Relaxed structures: Sr2Rh2Ga3

In Sr2Rh2Ga3, one Rh atom in 8 was replaced by Ni, Cu or Ru. All runs used one cell of 28 atoms, in which the atoms and the lattice relaxed.

Sr2Rh2Ga3 (C2/m), relaxed in r2SCAN:
{"group": "C2/m", "cell": {"a": 11.101, "b": 3.994, "c": 7.651, "beta": 118.33}, "sites": [["Ga", "2a", 0, 0, 0], ["Ga", "4i", 0.157, 0, 0.4398], ["Rh", "4i", 0.1238, 0.5, 0.2065], ["Sr", "4i", 0.1373, 0.5, 0.7613]]}

Sr2Rh2Ga3 (C2/m), relaxed in PBEsol:
{"group": "C2/m", "cell": {"a": 10.944, "b": 3.982, "c": 7.559, "beta": 118.03}, "sites": [["Ga", "2a", 0, 0, 0], ["Ga", "4i", 0.1543, 0, 0.4402], ["Rh", "4i", 0.1238, 0.5, 0.2066], ["Sr", "4i", 0.1386, 0.5, 0.7623]]}

Sr2Rh2Ga3 (C2/m), relaxed in r2SCAN+rVV10:
{"group": "C2/m", "cell": {"a": 11.025, "b": 3.983, "c": 7.604, "beta": 118.2}, "sites": [["Ga", "2a", 0, 0, 0], ["Ga", "4i", 0.1561, 0, 0.4401], ["Rh", "4i", 0.1241, 0.5, 0.2064], ["Sr", "4i", 0.1375, 0.5, 0.7617]]}

Sr2Rh2Ga3 (C2/m), relaxed in HSEsol:
{"group": "C2/m", "cell": {"a": 10.927, "b": 3.952, "c": 7.603, "beta": 118.03}, "sites": [["Ga", "2a", 0, 0, 0], ["Ga", "4i", 0.1567, 0, 0.4393], ["Rh", "4i", 0.1235, 0.5, 0.206], ["Sr", "4i", 0.1376, 0.5, 0.7622]]}

Sr2Rh2Ga3 (C2/m), relaxed in HSE06:
{"group": "C2/m", "cell": {"a": 11.081, "b": 3.985, "c": 7.691, "beta": 118.05}, "sites": [["Ga", "2a", 0, 0, 0], ["Ga", "4i", 0.1573, 0, 0.4387], ["Rh", "4i", 0.124, 0.5, 0.206], ["Sr", "4i", 0.1371, 0.5, 0.7623]]}

Ni substituting for Rh in Sr2Rh2Ga3 (C2/m), 1 in 8, relaxed in r2SCAN (doubtful: the cells may differ in a second way, such as a distortion that only some of them made, so their differences needn't come from the stated change):
28
Lattice="0 -7.9385 0 3.6353 3.9693 -6.7364 7.4982 -3.9693 6.6745" pbc="T T T"
Ga 3.733 0 -6.538
Rh 4.272 -2.141 -5.329
Rh 4.272 2.141 -5.329
Ga 3.789 0 -3.81
Ga 3.821 -3.969 -3.643
Ga 5.421 -5.924 -2.947
Ga 5.421 -2.014 -2.947
Sr 7.96 0 -1.652
Sr 2.36 -5.983 -1.602
Sr 7.968 -3.969 -1.649
Sr 2.36 -1.956 -1.602
Ni 4.937 -3.969 -1.368
Rh 4.928 0 -1.443
Ga 5.552 -5.929 -0.09
Ga 5.552 -2.009 -0.09
Rh 6.22 -7.939 1.276
Rh 6.169 -3.969 1.323
Sr 8.757 -5.943 1.539
Sr 8.757 -1.995 1.539
Sr 3.198 -7.939 1.586
Sr 3.166 -3.969 1.617
Ga 5.722 -5.953 2.904
Ga 5.722 -1.985 2.904
Ga 7.321 -7.939 3.627
Ga 7.344 -3.969 3.752
Rh 6.871 -9.771 5.3
Rh 6.871 -6.106 5.3
Ga 7.409 -3.969 6.509

Ni substituting for Rh in Sr2Rh2Ga3 (C2/m), 1 in 8, relaxed in PBEsol:
28
Lattice="0 -7.9515 0 3.568 3.9757 -6.6496 7.3931 -3.9757 6.6068" pbc="T T T"
Ga 3.591 0 -6.613
Rh 4.202 -2.014 -5.261
Rh 4.202 2.014 -5.261
Ga 3.711 -3.976 -3.673
Ga 3.695 0 -3.723
Ga 5.36 -5.93 -2.91
Ga 5.36 -2.021 -2.91
Sr 2.345 -5.98 -1.581
Sr 7.867 -3.976 -1.606
Sr 2.345 -1.971 -1.581
Sr 7.841 0 -1.607
Ni 4.887 -3.976 -1.382
Rh 4.841 0 -1.39
Ga 5.47 -5.941 -0.076
Ga 5.47 -2.01 -0.076
Ga 10.945 0 -0.049
Rh 6.106 -7.951 1.32
Rh 6.086 -3.976 1.292
Sr 8.597 -5.966 1.541
Sr 8.597 -1.985 1.541
Sr 3.131 -7.951 1.561
Sr 3.108 -3.976 1.588
Ga 5.606 -5.963 2.882
Ga 5.606 -1.989 2.882
Ga 7.27 -7.951 3.675
Ga 7.254 -3.976 3.677
Rh 6.766 -9.924 5.245
Rh 6.766 -5.979 5.245

Ni substituting for Rh in Sr2Rh2Ga3 (C2/m), 1 in 8, relaxed in r2SCAN+rVV10 (doubtful: the cells may differ in a second way, such as a distortion that only some of them made, so their differences needn't come from the stated change):
28
Lattice="0 -7.9141 0 3.6057 3.9571 -6.7021 7.453 -3.9571 6.6491" pbc="T T T"
Ga 3.704 0 -6.506
Rh 4.242 -2.134 -5.302
Rh 4.242 2.134 -5.302
Ga 3.753 0 -3.788
Ga 3.778 -3.957 -3.621
Ga 5.392 -5.903 -2.932
Ga 5.392 -2.011 -2.932
Sr 2.344 -5.965 -1.59
Sr 7.912 -3.957 -1.632
Sr 2.344 -1.949 -1.59
Sr 7.906 0 -1.638
Ni 4.898 -3.957 -1.355
Rh 4.891 0 -1.432
Ga 5.514 -5.91 -0.086
Ga 5.514 -2.004 -0.086
Rh 6.182 -7.914 1.273
Rh 6.134 -3.957 1.323
Sr 8.698 -5.925 1.536
Sr 8.698 -1.989 1.536
Sr 3.178 -7.914 1.578
Sr 3.146 -3.957 1.609
Ga 5.677 -5.937 2.898
Ga 5.677 -1.977 2.898
Ga 7.29 -7.914 3.613
Ga 7.304 -3.957 3.737
Rh 6.824 -9.742 5.282
Rh 6.824 -6.086 5.282
Ga 7.363 -3.957 6.485

Ni substituting for Rh in Sr2Rh2Ga3 (C2/m), 1 in 8, relaxed in HSEsol (doubtful: the cells may differ in a second way, such as a distortion that only some of them made, so their differences needn't come from the stated change):
28
Lattice="0 -7.8427 0 3.583 3.9213 -6.7134 7.4031 -3.9213 6.6586" pbc="T T T"
Ga 3.689 0 -6.5
Rh 4.213 -2.134 -5.316
Rh 4.213 2.134 -5.316
Ga 3.738 0 -3.801
Ga 3.754 -3.921 -3.639
Ga 5.345 -5.854 -2.937
Ga 5.345 -1.989 -2.937
Sr 2.323 -5.914 -1.587
Sr 7.858 -3.921 -1.631
Sr 2.323 -1.928 -1.587
Sr 7.846 0 -1.636
Ni 4.868 -3.921 -1.363
Rh 4.862 0 -1.429
Ga 5.481 -5.859 -0.081
Ga 5.481 -1.984 -0.081
Rh 6.151 -7.843 1.274
Rh 6.083 -3.921 1.327
Sr 8.648 -5.87 1.532
Sr 8.648 -1.973 1.532
Sr 3.157 -7.843 1.576
Sr 3.13 -3.921 1.612
Ga 5.648 -5.884 2.898
Ga 5.648 -1.958 2.898
Ga 7.233 -7.843 3.618
Ga 7.246 -3.921 3.754
Rh 6.785 -9.63 5.29
Rh 6.785 -6.055 5.29
Ga 7.304 -3.921 6.475

Ni substituting for Rh in Sr2Rh2Ga3 (C2/m), 1 in 8, relaxed in HSE06 (doubtful: the cells may differ in a second way, such as a distortion that only some of them made, so their differences needn't come from the stated change):
28
Lattice="0 -7.9187 0 3.6267 3.9594 -6.7847 7.504 -3.9594 6.7352" pbc="T T T"
Ga 3.731 0 -6.579
Rh 4.271 -2.147 -5.376
Rh 4.271 2.147 -5.376
Ga 3.788 0 -3.842
Ga 3.811 -3.959 -3.689
Ga 5.406 -5.916 -2.966
Ga 5.406 -2.003 -2.966
Sr 2.349 -5.97 -1.604
Sr 7.957 -3.959 -1.645
Sr 2.349 -1.949 -1.604
Sr 7.945 0 -1.646
Ni 4.929 -3.959 -1.378
Rh 4.922 0 -1.44
Ga 5.554 -5.92 -0.074
Ga 5.554 -1.999 -0.074
Rh 6.237 -7.919 1.299
Rh 6.166 -3.959 1.342
Sr 3.203 -7.919 1.594
Sr 8.766 -5.926 1.554
Sr 3.175 -3.959 1.628
Sr 8.766 -1.992 1.554
Ga 5.731 -5.937 2.929
Ga 5.731 -1.982 2.929
Ga 7.319 -7.919 3.669
Ga 7.34 -3.959 3.802
Rh 6.873 -9.729 5.353
Rh 6.873 -6.108 5.353
Ga 7.406 -3.959 6.558

Cu substituting for Rh in Sr2Rh2Ga3 (C2/m), 1 in 8, relaxed in r2SCAN (doubtful: the cells may differ in a second way, such as a distortion that only some of them made, so their differences needn't come from the stated change):
28
Lattice="0 -7.9504 0 3.6705 3.9752 -6.7568 7.5116 -3.9752 6.6627" pbc="T T T"
Ga 3.739 -3.975 -6.588
Rh 4.31 -1.862 -5.354
Rh 4.31 1.862 -5.354
Ga 3.813 -3.975 -3.828
Ga 3.81 0 -3.715
Ga 5.46 -5.964 -2.992
Ga 5.46 -1.986 -2.992
Sr 8.061 -3.975 -1.686
Sr 7.98 0 -1.672
Sr 2.353 -5.99 -1.621
Sr 2.353 -1.961 -1.621
Cu 4.977 -3.975 -1.408
Rh 4.897 0 -1.379
Ga 5.607 -5.986 -0.077
Ga 5.607 -1.965 -0.077
Rh 6.216 -3.975 1.209
Rh 6.233 -7.95 1.374
Sr 8.788 -5.976 1.521
Sr 8.788 -1.974 1.521
Sr 3.196 -7.95 1.592
Sr 3.192 -3.975 1.603
Ga 5.74 -5.949 2.897
Ga 5.74 -2.001 2.897
Ga 7.339 -3.975 3.604
Ga 7.382 -7.95 3.747
Rh 6.875 -10.08 5.286
Rh 6.875 -5.82 5.286
Ga 7.45 -7.95 6.511

Cu substituting for Rh in Sr2Rh2Ga3 (C2/m), 1 in 8, relaxed in PBEsol:
28
Lattice="0 -7.9978 0 3.5869 3.9989 -6.6429 7.4016 -3.9989 6.5838" pbc="T T T"
Ga 3.586 -3.999 -6.604
Rh 4.219 -1.985 -5.262
Rh 4.219 1.985 -5.262
Ga 3.712 -3.999 -3.72
Ga 3.703 0 -3.715
Ga 5.383 -5.996 -2.932
Ga 5.383 -2.001 -2.932
Sr 2.335 -6.038 -1.59
Sr 7.923 -3.999 -1.618
Sr 2.335 -1.96 -1.59
Sr 7.859 0 -1.611
Cu 4.877 -3.999 -1.355
Rh 4.84 0 -1.383
Ga 5.509 -6.018 -0.059
Ga 5.509 -1.979 -0.059
Rh 6.086 -3.999 1.242
Rh 6.133 -7.998 1.347
Sr 8.617 -6.001 1.524
Sr 8.617 -1.997 1.524
Sr 3.134 -7.998 1.562
Sr 3.115 -3.999 1.575
Ga 5.624 -5.987 2.874
Ga 5.624 -2.011 2.874
Ga 7.251 -3.999 3.635
Ga 7.287 -7.998 3.681
Rh 6.774 -10.023 5.23
Rh 6.774 -5.973 5.23
Ga 7.41 -7.998 6.566

Cu substituting for Rh in Sr2Rh2Ga3 (C2/m), 1 in 8, relaxed in r2SCAN+rVV10 (doubtful: the cells may differ in a second way, such as a distortion that only some of them made, so their differences needn't come from the stated change):
28
Lattice="0 -7.9232 0 3.6408 3.9616 -6.7228 7.468 -3.9616 6.6386" pbc="T T T"
Ga 3.711 -3.962 -6.552
Rh 4.281 -1.855 -5.327
Rh 4.281 1.855 -5.327
Ga 3.779 -3.962 -3.802
Ga 3.77 0 -3.692
Ga 5.432 -5.944 -2.975
Ga 5.432 -1.979 -2.975
Sr 8.005 -3.962 -1.668
Sr 7.926 0 -1.655
Sr 2.338 -5.967 -1.609
Sr 2.338 -1.956 -1.609
Cu 4.936 -3.962 -1.399
Rh 4.861 0 -1.367
Ga 5.569 -5.962 -0.075
Ga 5.569 -1.961 -0.075
Rh 6.182 -3.962 1.208
Rh 6.196 -7.923 1.371
Sr 8.73 -5.957 1.519
Sr 8.73 -1.966 1.519
Sr 3.177 -7.923 1.584
Sr 3.174 -3.962 1.594
Ga 5.696 -5.928 2.89
Ga 5.696 -1.995 2.89
Ga 7.306 -3.962 3.592
Ga 7.344 -7.923 3.734
Rh 6.83 -10.047 5.27
Rh 6.83 -5.799 5.27
Ga 7.404 -7.923 6.487

Cu substituting for Rh in Sr2Rh2Ga3 (C2/m), 1 in 8, relaxed in HSEsol (doubtful: the cells may differ in a second way, such as a distortion that only some of them made, so their differences needn't come from the stated change):
28
Lattice="0 -7.8518 0 3.6293 3.9259 -6.7393 7.4261 -3.9259 6.6449" pbc="T T T"
Ga 3.711 -3.926 -6.551
Rh 4.259 -1.81 -5.344
Rh 4.259 1.81 -5.344
Ga 3.777 -3.926 -3.835
Ga 3.752 0 -3.698
Ga 5.396 -5.9 -2.993
Ga 5.396 -1.952 -2.993
Sr 7.969 -3.926 -1.676
Sr 7.889 0 -1.666
Sr 2.313 -5.918 -1.61
Sr 2.313 -1.933 -1.61
Cu 4.924 -3.926 -1.392
Rh 4.836 0 -1.372
Ga 5.549 -5.925 -0.063
Ga 5.549 -1.927 -0.063
Rh 6.14 -3.926 1.208
Rh 6.174 -7.852 1.372
Sr 8.695 -5.905 1.508
Sr 8.695 -1.947 1.508
Sr 3.169 -7.852 1.583
Sr 3.156 -3.926 1.593
Ga 5.679 -5.873 2.889
Ga 5.679 -1.979 2.889
Ga 7.266 -3.926 3.588
Ga 7.292 -7.852 3.744
Rh 6.794 -9.984 5.272
Rh 6.794 -5.719 5.272
Ga 7.349 -7.852 6.465

Cu substituting for Rh in Sr2Rh2Ga3 (C2/m), 1 in 8, relaxed in HSE06 (doubtful: the cells may differ in a second way, such as a distortion that only some of them made, so their differences needn't come from the stated change):
28
Lattice="0 -7.9277 0 3.6735 3.9638 -6.8124 7.5263 -3.9638 6.7223" pbc="T T T"
Ga 3.753 -3.964 -6.631
Rh 4.316 -1.832 -5.404
Rh 4.316 1.832 -5.404
Ga 3.825 -3.964 -3.885
Ga 3.807 0 -3.743
Ga 5.461 -5.958 -3.024
Ga 5.461 -1.97 -3.024
Sr 8.068 -3.964 -1.691
Sr 7.989 0 -1.678
Sr 2.34 -5.976 -1.629
Sr 2.34 -1.952 -1.629
Cu 4.985 -3.964 -1.398
Rh 4.899 0 -1.388
Ga 5.623 -5.988 -0.053
Ga 5.623 -1.939 -0.053
Rh 6.218 -3.964 1.225
Rh 6.26 -7.928 1.394
Sr 8.812 -5.958 1.528
Sr 8.812 -1.969 1.528
Sr 3.212 -7.928 1.6
Sr 3.201 -3.964 1.613
Ga 5.759 -5.93 2.922
Ga 5.759 -1.997 2.922
Ga 7.354 -3.964 3.64
Ga 7.385 -7.928 3.789
Rh 6.883 -10.074 5.334
Rh 6.883 -5.782 5.334
Ga 7.451 -7.928 6.546

Ru substituting for Rh in Sr2Rh2Ga3 (C2/m), 1 in 8, relaxed in r2SCAN (doubtful: the cells may differ in a second way, such as a distortion that only some of them made, so their differences needn't come from the stated change):
28
Lattice="0 -7.9235 0 3.6117 3.9618 -6.7888 7.5167 -3.9618 6.7629" pbc="T T T"
Ga 3.7 0 -6.581
Rh 4.223 -2.157 -5.39
Rh 4.223 2.157 -5.39
Ga 3.785 0 -3.864
Ga 3.827 -3.962 -3.688
Ga 5.409 -5.931 -2.986
Ga 5.409 -1.993 -2.986
Sr 2.378 -5.946 -1.614
Sr 7.924 -3.962 -1.65
Sr 2.378 -1.977 -1.614
Sr 7.953 0 -1.65
Rh 4.934 0 -1.47
Ru 4.915 -3.962 -1.351
Ga 5.563 -5.944 -0.015
Ga 5.563 -1.98 -0.015
Rh 6.232 -7.924 1.33
Rh 6.19 -3.962 1.445
Sr 3.197 -7.924 1.609
Sr 8.749 -5.926 1.579
Sr 3.171 -3.962 1.606
Sr 8.749 -1.998 1.579
Ga 5.719 -5.941 2.972
Ga 5.719 -1.983 2.972
Ga 7.322 -7.924 3.681
Ga 7.366 -3.962 3.835
Rh 6.891 -9.731 5.366
Rh 6.891 -6.116 5.366
Ga 7.421 -3.962 6.56

Ru substituting for Rh in Sr2Rh2Ga3 (C2/m), 1 in 8, relaxed in PBEsol (doubtful: the cells may differ in a second way, such as a distortion that only some of them made, so their differences needn't come from the stated change):
28
Lattice="0 -7.9298 0 3.548 3.9649 -6.6986 7.4158 -3.9649 6.6898" pbc="T T T"
Ga 3.607 0 -6.566
Rh 4.159 -2.096 -5.314
Rh 4.159 2.096 -5.314
Ga 3.697 0 -3.793
Ga 3.705 -3.965 -3.672
Ga 5.351 -5.931 -2.946
Ga 5.351 -1.999 -2.946
Sr 2.361 -5.948 -1.59
Sr 7.822 -3.965 -1.611
Sr 2.361 -1.982 -1.59
Sr 7.844 0 -1.608
Rh 4.864 0 -1.429
Ru 4.857 -3.965 -1.349
Ga 5.48 -5.949 -0.005
Ga 5.48 -1.981 -0.005
Rh 6.125 -7.93 1.346
Rh 6.098 -3.965 1.421
Sr 3.132 -7.93 1.586
Sr 8.604 -5.933 1.574
Sr 3.115 -3.965 1.582
Sr 8.604 -1.997 1.574
Ga 5.612 -5.95 2.945
Ga 5.612 -1.98 2.945
Ga 7.272 -7.93 3.682
Ga 7.287 -3.965 3.784
Rh 6.793 -9.802 5.308
Rh 6.793 -6.058 5.308
Ga 7.35 -3.965 6.561

Ru substituting for Rh in Sr2Rh2Ga3 (C2/m), 1 in 8, relaxed in r2SCAN+rVV10 (doubtful: the cells may differ in a second way, such as a distortion that only some of them made, so their differences needn't come from the stated change):
28
Lattice="0 -7.9011 0 3.5808 3.9506 -6.7527 7.4716 -3.9506 6.7371" pbc="T T T"
Ga 3.67 0 -6.549
Rh 4.193 -2.149 -5.361
Rh 4.193 2.149 -5.361
Ga 3.749 0 -3.837
Ga 3.78 -3.951 -3.667
Ga 5.379 -5.912 -2.97
Ga 5.379 -1.989 -2.97
Sr 2.361 -5.93 -1.602
Sr 7.869 -3.951 -1.631
Sr 2.361 -1.971 -1.602
Sr 7.897 0 -1.631
Rh 4.895 0 -1.455
Ru 4.877 -3.951 -1.34
Ga 5.525 -5.927 -0.009
Ga 5.525 -1.974 -0.009
Rh 6.194 -7.901 1.33
Rh 6.153 -3.951 1.441
Sr 3.177 -7.901 1.6
Sr 8.689 -5.909 1.577
Sr 3.149 -3.951 1.599
Sr 8.689 -1.993 1.577
Ga 5.674 -5.926 2.966
Ga 5.674 -1.975 2.966
Ga 7.292 -7.901 3.67
Ga 7.325 -3.951 3.82
Rh 6.845 -9.705 5.347
Rh 6.845 -6.097 5.347
Ga 7.375 -3.951 6.538

Ru substituting for Rh in Sr2Rh2Ga3 (C2/m), 1 in 8, relaxed in HSEsol (doubtful: the cells may differ in a second way, such as a distortion that only some of them made, so their differences needn't come from the stated change):
28
Lattice="0 -7.8252 0 3.5565 3.9126 -6.7693 7.4088 -3.9126 6.7471" pbc="T T T"
Ga 3.651 0 -6.545
Rh 4.152 -2.153 -5.374
Rh 4.152 2.153 -5.374
Ga 3.733 0 -3.857
Ga 3.772 -3.913 -3.671
Ga 5.335 -5.86 -2.971
Ga 5.335 -1.966 -2.971
Sr 2.342 -5.87 -1.603
Sr 7.802 -3.913 -1.639
Sr 2.342 -1.955 -1.603
Sr 7.834 0 -1.638
Rh 4.863 0 -1.459
Ru 4.832 -3.913 -1.343
Ga 5.48 -5.868 -0.014
Ga 5.48 -1.957 -0.014
Rh 6.147 -7.825 1.326
Rh 6.101 -3.913 1.439
Sr 3.149 -7.825 1.598
Sr 8.622 -5.85 1.568
Sr 3.13 -3.913 1.596
Sr 8.622 -1.976 1.568
Ga 5.631 -5.867 2.964
Ga 5.631 -1.959 2.964
Ga 7.217 -7.825 3.672
Ga 7.258 -3.913 3.832
Rh 6.795 -9.588 5.354
Rh 6.795 -6.062 5.354
Ga 7.309 -3.913 6.528

Ru substituting for Rh in Sr2Rh2Ga3 (C2/m), 1 in 8, relaxed in HSE06 (doubtful: the cells may differ in a second way, such as a distortion that only some of them made, so their differences needn't come from the stated change):
28
Lattice="0 -7.8971 0 3.6015 3.9485 -6.8367 7.5139 -3.9485 6.8204" pbc="T T T"
Ga 3.697 0 -6.614
Rh 4.21 -2.172 -5.428
Rh 4.21 2.172 -5.428
Ga 3.788 0 -3.897
Ga 3.837 -3.949 -3.708
Ga 5.399 -5.916 -2.991
Ga 5.399 -1.981 -2.991
Sr 7.904 -3.949 -1.651
Sr 2.368 -5.924 -1.617
Sr 2.368 -1.973 -1.617
Sr 7.939 0 -1.649
Rh 4.924 0 -1.473
Ru 4.891 -3.949 -1.356
Ga 5.554 -5.921 -0.013
Ga 5.554 -1.976 -0.013
Rh 6.237 -7.897 1.342
Rh 6.19 -3.949 1.457
Sr 3.198 -7.897 1.616
Sr 8.745 -5.904 1.587
Sr 3.177 -3.949 1.613
Sr 8.745 -1.993 1.587
Ga 5.717 -5.917 2.992
Ga 5.717 -1.98 2.992
Ga 7.304 -7.897 3.716
Ga 7.356 -3.949 3.878
Rh 6.886 -9.678 5.415
Rh 6.886 -6.116 5.415
Ga 7.415 -3.949 6.605
